Relaxed structures: MgSiO3

In MgSiO3, one Mg atom in 8 was replaced by Ge, As or Pt. All runs used one cell of 40 atoms, in which the atoms and the lattice relaxed.

MgSiO3 (R-3), relaxed in vdW-DF3-opt2 (Quantum ESPRESSO):
{"group": "R-3", "cell": {"a": 4.766, "c": 13.62}, "sites": [["Mg", "6c", 0, 0, 0.14], ["O", "18f", 0.0117, 0.3806, 0.9261], ["Si", "6c", 0, 0, 0.3426]]}

Ge substituting for Mg in MgSiO3 (R-3), 1 in 8, relaxed in r2SCAN (our DFT code):
{"group": "R3", "cell": {"a": 9.493, "c": 13.878}, "sites": [["Ge", "3a", 0, 0, 0.1284], ["Mg", "3a", 0, 0, 0.8587], ["Mg", "9b", 0.0004, 0.501, 0.1384], ["Mg", "9b", 0.0023, 0.5023, 0.8608], ["O", "9b", 0.0014, 0.6935, 0.0748], ["O", "9b", 0.005, 0.1969, 0.0678], ["O", "9b", 0.0161, 0.1597, 0.7374], ["O", "9b", 0.0212, 0.3517, 0.5915], ["O", "9b", 0.0239, 0.8518, 0.5933], ["O", "9b", 0.1486, 0.6728, 0.5936], ["O", "9b", 0.163, 0.1519, 0.2711], ["O", "9b", 0.1736, 0.0257, 0.4104], ["Si", "3a", 0, 0, 0.3459], ["Si", "3a", 0, 0, 0.6579], ["Si", "9b", 0.0036, 0.5015, 0.3383], ["Si", "9b", 0.1664, 0.8311, 0.9922]]}

Ge substituting for Mg in MgSiO3 (R-3), 1 in 8, relaxed in PBEsol (our DFT code):
{"group": "R3", "cell": {"a": 9.53, "c": 13.861}, "sites": [["Ge", "3a", 0, 0, 0.131], ["Mg", "3a", 0, 0, 0.8596], ["Mg", "9b", 0.0001, 0.5006, 0.1379], ["Mg", "9b", 0.0011, 0.5014, 0.8609], ["O", "9b", 0.0023, 0.6936, 0.0748], ["O", "9b", 0.0052, 0.1996, 0.0695], ["O", "9b", 0.0165, 0.1593, 0.7378], ["O", "9b", 0.0223, 0.3521, 0.5911], ["O", "9b", 0.0244, 0.852, 0.5929], ["O", "9b", 0.1487, 0.6728, 0.5938], ["O", "9b", 0.1626, 0.1506, 0.2692], ["O", "9b", 0.1729, 0.0255, 0.4098], ["Si", "3a", 0, 0, 0.3454], ["Si", "3a", 0, 0, 0.6579], ["Si", "9b", 0.0033, 0.5013, 0.3388], ["Si", "9b", 0.1667, 0.8317, 0.9922]]}

Ge substituting for Mg in MgSiO3 (R-3), 1 in 8, relaxed in vdW-DF3-opt2 (Quantum ESPRESSO):
{"group": "R3", "cell": {"a": 9.574, "c": 13.878}, "sites": [["Ge", "3a", 0, 0, 0.1312], ["Mg", "3a", 0, 0, 0.8594], ["Mg", "9b", 0.0007, 0.5012, 0.8606], ["Mg", "9b", 0.1663, 0.833, 0.4715], ["O", "9b", 0.0024, 0.6931, 0.0751], ["O", "9b", 0.0054, 0.2006, 0.0698], ["O", "9b", 0.016, 0.1591, 0.7381], ["O", "9b", 0.0218, 0.3515, 0.5907], ["O", "9b", 0.0241, 0.8516, 0.5928], ["O", "9b", 0.1494, 0.6729, 0.5939], ["O", "9b", 0.1627, 0.1508, 0.2687], ["O", "9b", 0.1726, 0.0248, 0.4098], ["Si", "3a", 0, 0, 0.3459], ["Si", "3a", 0, 0, 0.6575], ["Si", "9b", 0.0035, 0.5015, 0.3394], ["Si", "9b", 0.1671, 0.832, 0.9916]]}

Ge substituting for Mg in MgSiO3 (R-3), 1 in 8, relaxed in r2SCAN+rVV10 (our DFT code):
{"group": "R3", "cell": {"a": 9.481, "c": 13.827}, "sites": [["Ge", "3a", 0, 0, 0.1289], ["Mg", "3a", 0, 0, 0.8585], ["Mg", "9b", 0.0003, 0.501, 0.1387], ["Mg", "9b", 0.0021, 0.5022, 0.8604], ["O", "9b", 0.0014, 0.6934, 0.075], ["O", "9b", 0.0051, 0.1975, 0.0682], ["O", "9b", 0.0159, 0.1596, 0.7376], ["O", "9b", 0.0212, 0.3516, 0.5911], ["O", "9b", 0.0239, 0.8516, 0.5931], ["O", "9b", 0.1488, 0.6728, 0.5936], ["O", "9b", 0.163, 0.152, 0.2707], ["O", "9b", 0.1735, 0.0255, 0.4105], ["Si", "3a", 0, 0, 0.346], ["Si", "3a", 0, 0, 0.6577], ["Si", "9b", 0.0036, 0.5015, 0.3386], ["Si", "9b", 0.1665, 0.8313, 0.992]]}

Ge substituting for Mg in MgSiO3 (R-3), 1 in 8, relaxed in HSE06 (our DFT code):
{"group": "R3", "cell": {"a": 9.48, "c": 13.88}, "sites": [["Ge", "3a", 0, 0, 0.1289], ["Mg", "3a", 0, 0, 0.8594], ["Mg", "9b", 0.0003, 0.5011, 0.1377], ["Mg", "9b", 0.0016, 0.5019, 0.8615], ["O", "9b", 0.0015, 0.6938, 0.0744], ["O", "9b", 0.005, 0.1968, 0.0676], ["O", "9b", 0.0163, 0.1598, 0.7373], ["O", "9b", 0.0214, 0.3519, 0.5917], ["O", "9b", 0.0243, 0.8522, 0.5935], ["O", "9b", 0.1483, 0.6729, 0.5937], ["O", "9b", 0.1629, 0.1516, 0.2711], ["O", "9b", 0.1737, 0.026, 0.4101], ["Si", "3a", 0, 0, 0.3455], ["Si", "3a", 0, 0, 0.6584], ["Si", "9b", 0.0033, 0.5012, 0.338], ["Si", "9b", 0.1663, 0.831, 0.9926]]}

As substituting for Mg in MgSiO3 (R-3), 1 in 8, spin-polarized, relaxed in r2SCAN (our DFT code):
{"group": "R3", "cell": {"a": 9.482, "c": 13.986}, "sites": [["As", "3a", 0, 0, 0.1413], ["Mg", "3a", 0, 0, 0.8591], ["Mg", "9b", 0.003, 0.5039, 0.8603], ["Mg", "9b", 0.1664, 0.8321, 0.4715], ["O", "9b", 0.0019, 0.6931, 0.073], ["O", "9b", 0.0038, 0.1933, 0.064], ["O", "9b", 0.0167, 0.1603, 0.7366], ["O", "9b", 0.0193, 0.3514, 0.5909], ["O", "9b", 0.0238, 0.8519, 0.5932], ["O", "9b", 0.1465, 0.6726, 0.5915], ["O", "9b", 0.1608, 0.1512, 0.2743], ["O", "9b", 0.1749, 0.0263, 0.4124], ["Si", "3a", 0, 0, 0.3512], ["Si", "3a", 0, 0, 0.6578], ["Si", "9b", 0.0035, 0.5022, 0.3371], ["Si", "9b", 0.1656, 0.832, 0.9921]]}

As substituting for Mg in MgSiO3 (R-3), 1 in 8, spin-polarized, relaxed in PBEsol (our DFT code):
{"group": "R3", "cell": {"a": 9.513, "c": 13.991}, "sites": [["As", "3a", 0, 0, 0.1426], ["Mg", "3a", 0, 0, 0.8598], ["Mg", "9b", 0.0025, 0.5033, 0.8605], ["Mg", "9b", 0.1665, 0.8319, 0.4709], ["O", "9b", 0.0025, 0.6934, 0.0731], ["O", "9b", 0.0038, 0.1938, 0.065], ["O", "9b", 0.0172, 0.1602, 0.7369], ["O", "9b", 0.0202, 0.3518, 0.5908], ["O", "9b", 0.0241, 0.8521, 0.5928], ["O", "9b", 0.1463, 0.6726, 0.5914], ["O", "9b", 0.1604, 0.1505, 0.2734], ["O", "9b", 0.175, 0.0265, 0.4122], ["Si", "3a", 0, 0, 0.351], ["Si", "3a", 0, 0, 0.6579], ["Si", "9b", 0.0033, 0.5021, 0.3372], ["Si", "9b", 0.1657, 0.8323, 0.9922]]}

As substituting for Mg in MgSiO3 (R-3), 1 in 8, spin-polarized, relaxed in r2SCAN+rVV10 (our DFT code):
{"group": "R3", "cell": {"a": 9.467, "c": 13.941}, "sites": [["As", "3a", 0, 0, 0.1415], ["Mg", "3a", 0, 0, 0.8587], ["Mg", "9b", 0.0031, 0.5039, 0.8599], ["Mg", "9b", 0.1664, 0.8321, 0.4718], ["O", "9b", 0.0019, 0.6931, 0.0733], ["O", "9b", 0.0038, 0.1934, 0.0642], ["O", "9b", 0.0165, 0.1603, 0.7368], ["O", "9b", 0.0192, 0.3514, 0.5906], ["O", "9b", 0.0237, 0.8518, 0.5929], ["O", "9b", 0.1467, 0.6726, 0.5914], ["O", "9b", 0.1607, 0.1516, 0.2742], ["O", "9b", 0.1749, 0.0262, 0.4125], ["Si", "3a", 0, 0, 0.3515], ["Si", "3a", 0, 0, 0.6576], ["Si", "9b", 0.0036, 0.5022, 0.3372], ["Si", "9b", 0.1657, 0.832, 0.9919]]}

As substituting for Mg in MgSiO3 (R-3), 1 in 8, spin-polarized, relaxed in HSE06 (our DFT code):
{"group": "R3", "cell": {"a": 9.464, "c": 13.991}, "sites": [["As", "3a", 0, 0, 0.1407], ["Mg", "3a", 0, 0, 0.8599], ["Mg", "9b", 0.0023, 0.5035, 0.8612], ["Mg", "9b", 0.1662, 0.8318, 0.4707], ["O", "9b", 0.002, 0.6934, 0.0727], ["O", "9b", 0.0036, 0.1914, 0.0637], ["O", "9b", 0.0171, 0.1606, 0.7365], ["O", "9b", 0.0196, 0.3516, 0.5915], ["O", "9b", 0.0242, 0.8524, 0.5935], ["O", "9b", 0.146, 0.6726, 0.5915], ["O", "9b", 0.1607, 0.1508, 0.2743], ["O", "9b", 0.1753, 0.0267, 0.4121], ["Si", "3a", 0, 0, 0.3506], ["Si", "3a", 0, 0, 0.6584], ["Si", "9b", 0.0032, 0.5018, 0.3366], ["Si", "9b", 0.1654, 0.8317, 0.9925]]}

Pt substituting for Mg in MgSiO3 (R-3), 1 in 8, spin-polarized, relaxed in r2SCAN (our DFT code):
{"group": "R3", "cell": {"a": 9.494, "c": 13.81}, "sites": [["Mg", "3a", 0, 0, 0.8595], ["Mg", "9b", 0.0017, 0.5018, 0.8588], ["Mg", "9b", 0.1671, 0.3344, 0.4722], ["O", "9b", 0.0038, 0.6916, 0.0731], ["O", "9b", 0.0045, 0.1984, 0.0685], ["O", "9b", 0.0171, 0.1598, 0.7377], ["O", "9b", 0.0209, 0.3513, 0.591], ["O", "9b", 0.0238, 0.8515, 0.5927], ["O", "9b", 0.1484, 0.6726, 0.593], ["O", "9b", 0.1617, 0.1494, 0.2687], ["O", "9b", 0.1727, 0.0247, 0.41], ["Pt", "3a", 0, 0, 0.1448], ["Si", "3a", 0, 0, 0.3491], ["Si", "3a", 0, 0, 0.6575], ["Si", "9b", 0.0008, 0.5002, 0.6583], ["Si", "9b", 0.0028, 0.5019, 0.3391]]}

Pt substituting for Mg in MgSiO3 (R-3), 1 in 8, spin-polarized, relaxed in PBEsol (our DFT code):
{"group": "R3", "cell": {"a": 9.518, "c": 13.832}, "sites": [["Mg", "3a", 0, 0, 0.86], ["Mg", "9b", 0.0026, 0.5021, 0.8591], ["Mg", "9b", 0.1671, 0.8328, 0.4717], ["O", "9b", 0.0042, 0.6918, 0.073], ["O", "9b", 0.0043, 0.1975, 0.0691], ["O", "9b", 0.0176, 0.1598, 0.7379], ["O", "9b", 0.0216, 0.3516, 0.5912], ["O", "9b", 0.0239, 0.8514, 0.5924], ["O", "9b", 0.148, 0.6726, 0.5926], ["O", "9b", 0.1611, 0.1489, 0.2686], ["O", "9b", 0.1733, 0.0253, 0.4101], ["Pt", "3a", 0, 0, 0.1451], ["Si", "3a", 0, 0, 0.3487], ["Si", "3a", 0, 0, 0.6574], ["Si", "9b", 0.0011, 0.5004, 0.6585], ["Si", "9b", 0.0027, 0.502, 0.3389]]}

Pt substituting for Mg in MgSiO3 (R-3), 1 in 8, spin-polarized, relaxed in r2SCAN+rVV10 (our DFT code):
{"group": "R3", "cell": {"a": 9.479, "c": 13.766}, "sites": [["Mg", "3a", 0, 0, 0.8593], ["Mg", "9b", 0.0017, 0.5018, 0.8586], ["Mg", "9b", 0.1671, 0.3343, 0.4724], ["O", "9b", 0.0037, 0.6916, 0.0733], ["O", "9b", 0.0045, 0.1986, 0.0688], ["O", "9b", 0.0169, 0.1597, 0.7378], ["O", "9b", 0.0208, 0.3512, 0.5908], ["O", "9b", 0.0237, 0.8513, 0.5925], ["O", "9b", 0.1486, 0.6726, 0.5929], ["O", "9b", 0.1617, 0.1497, 0.2686], ["O", "9b", 0.1727, 0.0246, 0.4101], ["Pt", "3a", 0, 0, 0.1446], ["Si", "3a", 0, 0, 0.3492], ["Si", "3a", 0, 0, 0.6573], ["Si", "9b", 0.0008, 0.5002, 0.6582], ["Si", "9b", 0.0029, 0.5019, 0.3392]]}

Pt substituting for Mg in MgSiO3 (R-3), 1 in 8, spin-polarized, relaxed in HSE06 (our DFT code):
{"group": "R3", "cell": {"a": 9.478, "c": 13.801}, "sites": [["Mg", "3a", 0, 0, 0.8602], ["Mg", "9b", 0.0011, 0.5014, 0.8594], ["Mg", "9b", 0.1671, 0.3344, 0.4716], ["O", "9b", 0.0039, 0.6918, 0.0727], ["O", "9b", 0.0046, 0.1979, 0.0686], ["O", "9b", 0.0174, 0.1599, 0.7376], ["O", "9b", 0.0213, 0.3515, 0.5914], ["O", "9b", 0.0242, 0.8519, 0.5929], ["O", "9b", 0.1481, 0.6726, 0.5931], ["O", "9b", 0.1615, 0.1489, 0.2685], ["O", "9b", 0.1728, 0.025, 0.4096], ["Pt", "3a", 0, 0, 0.145], ["Si", "3a", 0, 0, 0.3484], ["Si", "3a", 0, 0, 0.6579], ["Si", "9b", 0.0008, 0.5004, 0.6587], ["Si", "9b", 0.0025, 0.5016, 0.3388]]}
